Relaxed structures: VSeS

One point defect at a time was put into VSeS: Se vacancy (site 2 of 2); S vacancy (site 1 of 2). The perfect cell has 36 atoms. Its lattice was held, and the atoms relaxed.

A neutral Se vacancy (site 2 of 2) in VSeS (P-6m2), 36-atom cell, spin-polarized, relaxed in PBE+D3(BJ):
{"group": "P-62m", "cell": {"a": 5.561, "c": 24.017}, "sites": [["S", "2e", 0, 0, 0.4392], ["S", "4h", "1/3", "2/3", 0.4393], ["S", "6i", 0, 0.6657, 0.3235], ["Se", "1a", 0, 0, 0], ["Se", "4h", "1/3", "2/3", 0.0746], ["Se", "6i", 0, 0.669, 0.1959], ["V", "2e", 0, 0, 0.2655], ["V", "3f", 0, 0.5667, 0], ["V", "3g", 0, 0.6667, 0.5], ["V", "4h", "1/3", "2/3", 0.2646]]}

A neutral S vacancy (site 1 of 2) in VSeS (P-6m2), 36-atom cell, spin-polarized, relaxed in PBE+D3(BJ):
{"group": "P31m", "cell": {"a": 5.561, "c": 24.017}, "sites": [["S", "1a", 0, 0, 0.0527], ["S", "2b", "1/3", "2/3", 0.0527], ["S", "2b", "1/3", "2/3", 0.7004], ["S", "3c", 0, 0.3328, 0.8145], ["S", "3c", 0, 0.3333, 0.9361], ["Se", "1a", 0, 0, 0.1803], ["Se", "1a", 0, 0, 0.6189], ["Se", "2b", "1/3", "2/3", 0.1802], ["Se", "2b", "1/3", "2/3", 0.5606], ["Se", "3c", 0, 0.3315, 0.4392], ["Se", "3c", 0, 0.3341, 0.3047], ["V", "1a", 0, 0, 0.3711], ["V", "1a", 0, 0, 0.8755], ["V", "2b", "1/3", "2/3", 0.372], ["V", "2b", "1/3", "2/3", 0.8756], ["V", "3c", 0, 0.3334, 0.1113], ["V", "3c", 0, 0.4216, 0.635]]}
